Relaxed structures: Fe2TeO6

The amount of P in Fe2TeO6 was varied, by putting it in place of one O atom (site 2 of 2) in cells of 36 and 18 atoms. In each cell the atoms and the lattice relaxed.

Fe2TeO6 (P42/mnm), spin-polarized, relaxed in PBEsol (VASP):
{"group": "P4_2/mnm", "cell": {"a": 4.435, "c": 8.986}, "sites": [["Fe", "4e", 0, 0, 0.1682], ["O", "4f", 0.1829, 0.1829, 0], ["O", "8j", 0.1994, 0.1994, 0.3264], ["Te", "2b", 0, 0, 0.5]]}

P substituting for O (site 2 of 2) in Fe2TeO6 (P42/mnm), 4.17% P, spin-polarized, relaxed in PBEsol (VASP):
36
Lattice="-4.4619 4.4159 0 -4.5986 -4.5513 0 4.5302 0.0677 9.0931" pbc="T T T"
Fe -4.554 -0.073 1.515
O -3.236 -1.428 1.588
O -5.959 1.187 1.595
Fe 0.009 -0.008 1.665
O -1.324 1.344 1.651
O -3.039 3.147 1.677
O -3.638 0.847 2.934
Fe -2.298 -2.27 3.033
O -5.405 -0.971 2.975
O -0.879 -0.906 3.032
Fe -2.2 2.231 3.031
O -3.671 -3.589 3.088
O -1.469 -3.078 4.532
O -3.07 -1.42 4.535
Te -4.503 -0.042 4.486
O -1.401 1.406 4.546
O -3.002 3.063 4.543
Te 0.027 0.026 4.592
Fe -2.268 -2.253 6.047
O -3.602 0.895 5.99
Fe -2.23 2.213 6.045
O -0.81 3.578 6.046
O -0.875 -0.903 6.103
O 0.892 0.915 6.144
O -1.393 -3.139 7.428
O -3.107 -1.336 7.401
Fe -4.521 -0.075 7.413
O 1.294 -1.361 7.49
O -1.429 1.255 7.484
Fe -0.024 -0.006 7.564
O 0.666 -3.722 9.086
Te 2.025 -2.383 9.086
Te -2.287 -2.271 9.086
O -0.826 -0.839 9.086
O 0.767 0.85 9.086
P -0.666 3.578 9.086

P substituting for O (site 2 of 2) in Fe2TeO6 (P42/mnm), 8.33% P, spin-polarized, relaxed in PBEsol (VASP):
18
Lattice="4.6483 0.1841 0 0.1841 4.6483 0 0 0 9.1765" pbc="T T T"
O 0.755 0.755 0
Te 2.196 2.196 0
P 3.938 3.938 0
O 3.282 1.527 1.684
O 1.527 3.282 1.684
Fe 4.82 4.82 1.672
O 0.955 0.955 3.093
Fe 2.437 2.437 3.085
O 3.974 3.974 3.075
Te 0.071 0.071 4.588
O 3.312 1.645 4.588
O 1.645 3.312 4.588
O 0.955 0.955 6.083
Fe 2.437 2.437 6.092
O 3.974 3.974 6.101
O 3.282 1.527 7.492
O 1.527 3.282 7.492
Fe 4.82 4.82 7.504

P substituting for O (site 2 of 2) in Fe2TeO6 (P42/mnm), 8.33% P, spin-polarized, relaxed in r2SCAN+rVV10 (VASP):
18
Lattice="4.6442 0.1235 0 0.1235 4.6442 0 0 0 9.2028" pbc="T T T"
O 0.846 0.846 0
Te 2.201 2.201 0
P 3.886 3.886 0
O 3.235 1.45 1.572
O 1.45 3.235 1.572
Fe 0.012 0.012 1.658
O 0.943 0.943 3.138
Fe 2.397 2.397 3.11
O 3.917 3.917 3.117
Te 0.052 0.052 4.601
O 3.333 1.532 4.601
O 1.532 3.333 4.601
O 0.943 0.943 6.065
Fe 2.397 2.397 6.093
O 3.917 3.917 6.085
Fe 0.012 0.012 7.545
O 3.235 1.45 7.631
O 1.45 3.235 7.631
